Relaxed structures: SnGe3Si2N8

One point defect at a time was put into SnGe3Si2N8: N vacancy (site 8 of 8); Ge vacancy (site 1 of 3). The perfect cell has 28 atoms. Its lattice was held, and the atoms relaxed.

SnGe3Si2N8 (Pm), relaxed in PBE (GPAW):
{"group": "Pm", "cell": {"a": 8.06, "b": 3.108, "c": 8.149, "beta": 119.05}, "sites": [["Ge", "1a", 0.1618, 0, 0.7623], ["Ge", "1b", 0.4045, 0.5, 0.176], ["Ge", "1b", 0.8395, 0.5, 0.248], ["N", "1a", 0.3149, 0, 0.649], ["N", "1a", 0.3282, 0, 0.0264], ["N", "1a", 0.7049, 0, 0.6445], ["N", "1a", 0.9848, 0, 0.3115], ["N", "1b", 0.0152, 0.5, 0.6952], ["N", "1b", 0.2964, 0.5, 0.3389], ["N", "1b", 0.6684, 0.5, 0.3391], ["N", "1b", 0.6868, 0.5, 0.994], ["Si", "1a", 0.2311, 0, 0.4071], ["Si", "1b", 0.7659, 0.5, 0.5823], ["Sn", "1a", 0.5976, 0, 0.8256]]}

A neutral N vacancy (site 8 of 8) in SnGe3Si2N8 (Pm), 28-atom cell, relaxed in PBE (GPAW):
27
Lattice="0 -6.2162 0 8.0596 0 -0.0414 3.9939 3.1081 7.103" pbc="T T T"
N 5.563 -3.108 0.184
Ge 5.483 -4.727 1.205
Ge 5.483 -1.489 1.205
Ge 2.285 -4.665 1.753
Ge 2.285 -1.551 1.753
N 1.333 -3.108 2.13
N 1.335 0 2.153
N 7.006 -4.672 2.402
N 4.014 -4.646 2.424
N 4.014 -1.571 2.424
N 7.006 -1.545 2.402
Si 7.805 -3.108 2.821
Si 7.816 0 2.868
Si 4.202 -1.548 4.148
Si 4.202 1.548 4.148
N 4.911 -3.108 4.616
N 8.083 -3.108 4.551
N 4.942 0 4.623
N 8.119 0 4.583
N 10.676 -1.55 4.853
N 10.676 1.55 4.853
Ge 9.765 -3.108 5.371
Ge 9.785 0 5.411
Sn 6.525 -3.108 5.833
Sn 6.567 0 5.865
N 6.673 -1.57 7.061
N 6.673 1.57 7.061

A neutral Ge vacancy (site 1 of 3) in SnGe3Si2N8 (Pm), 28-atom cell, spin-polarized, relaxed in PBE (GPAW):
27
Lattice="0 -6.2162 0 8.0596 0 -0.0414 3.9939 3.1081 7.103" pbc="T T T"
N 5.523 -3.11 0.104
N 5.523 0.002 0.104
N 2.235 -4.662 0.151
Ge 5.604 -4.662 1.157
Ge 5.55 -1.554 1.172
Ge 2.286 -1.554 1.75
N 4.138 -4.662 2.324
N 7.151 -4.662 2.275
N 4.064 -1.554 2.317
N 7.028 -1.554 2.349
N 1.484 -3.054 2.481
N 1.484 -0.054 2.481
Si 7.856 -3.101 2.861
Si 7.856 -0.007 2.861
Si 4.22 -1.554 4.058
Si 4.189 1.554 4.088
N 4.956 -3.105 4.504
N 4.956 -0.003 4.504
N 8.066 -3.129 4.606
N 8.066 0.021 4.606
N 10.706 -1.554 4.826
N 10.749 1.554 4.936
Ge 9.791 -3.118 5.311
Ge 9.791 0.01 5.311
Sn 6.493 -3.05 5.916
Sn 6.493 -0.058 5.916
N 6.212 1.554 7.03
